Relaxed structures: Ca2AuGa

In Ca2AuGa, one Ga atom in 8 was replaced by Al, Si or Cd. All runs used one cell of 32 atoms, in which the atoms and the lattice relaxed.

Ca2AuGa (Fm-3m), relaxed in HSE06:
{"group": "Fm-3m", "cell": {"a": 7.32}, "sites": [["Au", "4a", 0, 0, 0], ["Ca", "8c", 0.25, 0.25, 0.25], ["Ga", "4b", 0, 0, 0.5]]}

Ca2AuGa (Fm-3m), relaxed in HSE12s:
{"group": "Fm-3m", "cell": {"a": 7.342}, "sites": [["Au", "4a", 0, 0, 0], ["Ca", "8c", 0.25, 0.25, 0.25], ["Ga", "4b", 0, 0, 0.5]]}

Al substituting for Ga in Ca2AuGa (Fm-3m), 1 in 8, relaxed in r2SCAN:
{"group": "Fm-3m", "cell": {"a": 14.525}, "sites": [["Al", "4b", 0, 0, 0.5], ["Au", "8c", 0.25, 0.25, 0.25], ["Au", "24e", 0, 0, 0.2535], ["Ca", "32f", 0.1245, 0.1245, 0.1245], ["Ca", "32f", 0.1264, 0.1264, 0.3736], ["Ga", "4a", 0, 0, 0], ["Ga", "24d", 0, 0.25, 0.25]]}

Al substituting for Ga in Ca2AuGa (Fm-3m), 1 in 8, relaxed in PBEsol:
{"group": "Fm-3m", "cell": {"a": 14.378}, "sites": [["Al", "4b", 0, 0, 0.5], ["Au", "8c", 0.25, 0.25, 0.25], ["Au", "24e", 0, 0, 0.2532], ["Ca", "32f", 0.1245, 0.1245, 0.1245], ["Ca", "32f", 0.1263, 0.1263, 0.3737], ["Ga", "4a", 0, 0, 0], ["Ga", "24d", 0, 0.25, 0.25]]}

Al substituting for Ga in Ca2AuGa (Fm-3m), 1 in 8, relaxed in HSE06:
{"group": "Fm-3m", "cell": {"a": 14.653}, "sites": [["Al", "4b", 0, 0, 0.5], ["Au", "8c", 0.25, 0.25, 0.25], ["Au", "24e", 0, 0, 0.253], ["Ca", "32f", 0.1246, 0.1246, 0.1246], ["Ca", "32f", 0.1261, 0.1261, 0.3739], ["Ga", "4a", 0, 0, 0], ["Ga", "24d", 0, 0.25, 0.25]]}

Si substituting for Ga in Ca2AuGa (Fm-3m), 1 in 8, relaxed in r2SCAN:
{"group": "Fm-3m", "cell": {"a": 14.495}, "sites": [["Au", "8c", 0.25, 0.25, 0.25], ["Au", "24e", 0, 0, 0.2449], ["Ca", "32f", 0.123, 0.123, 0.377], ["Ca", "32f", 0.1257, 0.1257, 0.1257], ["Ga", "4a", 0, 0, 0], ["Ga", "24d", 0, 0.25, 0.25], ["Si", "4b", 0, 0, 0.5]]}

Si substituting for Ga in Ca2AuGa (Fm-3m), 1 in 8, relaxed in PBEsol:
{"group": "Fm-3m", "cell": {"a": 14.345}, "sites": [["Au", "8c", 0.25, 0.25, 0.25], ["Au", "24e", 0, 0, 0.2458], ["Ca", "32f", 0.1231, 0.1231, 0.3769], ["Ca", "32f", 0.1257, 0.1257, 0.1257], ["Ga", "4a", 0, 0, 0], ["Ga", "24d", 0, 0.25, 0.25], ["Si", "4b", 0, 0, 0.5]]}

Si substituting for Ga in Ca2AuGa (Fm-3m), 1 in 8, relaxed in HSE06:
{"group": "Fm-3m", "cell": {"a": 14.623}, "sites": [["Au", "8c", 0.25, 0.25, 0.25], ["Au", "24e", 0, 0, 0.2437], ["Ca", "32f", 0.1226, 0.1226, 0.3775], ["Ca", "32f", 0.1259, 0.1259, 0.1259], ["Ga", "4a", 0, 0, 0], ["Ga", "24d", 0, 0.25, 0.25], ["Si", "4b", 0, 0, 0.5]]}

Cd substituting for Ga in Ca2AuGa (Fm-3m), 1 in 8, relaxed in r2SCAN:
{"group": "Fm-3m", "cell": {"a": 14.546}, "sites": [["Au", "8c", 0.25, 0.25, 0.25], ["Au", "24e", 0, 0, 0.253], ["Ca", "32f", 0.1242, 0.1242, 0.1242], ["Ca", "32f", 0.1274, 0.1274, 0.3726], ["Cd", "4b", 0, 0, 0.5], ["Ga", "4a", 0, 0, 0], ["Ga", "24d", 0, 0.25, 0.25]]}

Cd substituting for Ga in Ca2AuGa (Fm-3m), 1 in 8, relaxed in PBEsol:
{"group": "Fm-3m", "cell": {"a": 14.399}, "sites": [["Au", "8c", 0.25, 0.25, 0.25], ["Au", "24e", 0, 0, 0.2518], ["Ca", "32f", 0.1243, 0.1243, 0.1243], ["Ca", "32f", 0.127, 0.127, 0.373], ["Cd", "4b", 0, 0, 0.5], ["Ga", "4a", 0, 0, 0], ["Ga", "24d", 0, 0.25, 0.25]]}

Cd substituting for Ga in Ca2AuGa (Fm-3m), 1 in 8, relaxed in HSE06:
{"group": "Fm-3m", "cell": {"a": 14.683}, "sites": [["Au", "8c", 0.25, 0.25, 0.25], ["Au", "24e", 0, 0, 0.2529], ["Ca", "32f", 0.1241, 0.1241, 0.1241], ["Ca", "32f", 0.1276, 0.1276, 0.3724], ["Cd", "4b", 0, 0, 0.5], ["Ga", "4a", 0, 0, 0], ["Ga", "24d", 0, 0.25, 0.25]]}

Cd substituting for Ga in Ca2AuGa (Fm-3m), 1 in 8, relaxed in HSE12s:
{"group": "Fm-3m", "cell": {"a": 14.728}, "sites": [["Au", "8c", 0.25, 0.25, 0.25], ["Au", "24e", 0, 0, 0.2531], ["Ca", "32f", 0.1241, 0.1241, 0.1241], ["Ca", "32f", 0.1276, 0.1276, 0.3724], ["Cd", "4b", 0, 0, 0.5], ["Ga", "4a", 0, 0, 0], ["Ga", "24d", 0, 0.25, 0.25]]}
